Orthorhombic CsAuCdSe2 from first principles

The starting structure is a calculated one, made by putting other elements into a structure from the Materials Project or the Crystallography Open Database and relaxing it with the learned potential PET-OMat.

How was it computed?
The geometry is from r2SCAN (our DFT code, 500 eV cutoff) under symmetry constraints. Single-point runs followed with the hybrid HSE06 (VASP). Values from PBEsol (our DFT code) follow a separate relaxation.

Computing times, on virtual CPUs of a shared AMD EPYC server
Method | k-points | One run
r2SCAN (our DFT code) | 4×4×4 | 86 s on 1 CPU
PBEsol (our DFT code) | 4×4×4 | 54 s on 1 CPU
MS2 (VASP) | 4×4×4 | not given
HSE06 (VASP) | 3×3×2 | not given
RS-DDH (VASP) | 3×3×2 | not given
One run is the wall time to compute the 10-atom cell from scratch, at fixed geometry with those k-points, plus any analysis of its bands, orbitals and charges, which differs between methods. One run of RS-DDH (VASP) leaves out the run for its permittivity.

Where are the atoms?
data_CsAuCdSe2
_symmetry_space_group_name_H-M 'Cmme'
_symmetry_Int_Tables_number 67
_cell_length_a 6.778
_cell_length_b 14.411
_cell_length_c 6.439
_cell_angle_alpha 90
_cell_angle_beta 90
_cell_angle_gamma 90
loop_
_atom_site_label
_atom_site_fract_x
_atom_site_fract_y
_atom_site_fract_z
Se1 0 0.1107 0.2141
Cd1 0.25 0 0
Cs1 0 0.25 0.7274
Au1 0 0 0.5

Cd has 4 Se at 2.70 Å.

What is known of its stability?
At 0 K, r2SCAN finds no imaginary vibration at the zone centre.

What does the calculation predict?
Band gap (eV): r2SCAN gives 2.25, HSE06 gives 2.73, PBEsol gives 1.69
Formation energy (eV/atom): r2SCAN gives −0.867, PBEsol gives −0.683
Volume per atom (Å³): r2SCAN gives 31.45, PBEsol gives 29.86
Mean static permittivity: r2SCAN gives 10.2, PBEsol gives 11.4
Bulk modulus (GPa): PBEsol gives 20
Harmonic-mean electron mass (m_e): r2SCAN gives 0.341, PBEsol gives 0.290

In r2SCAN the gap is indirect. MN12-L in the program VASP has no result, as it failed a test of convergence.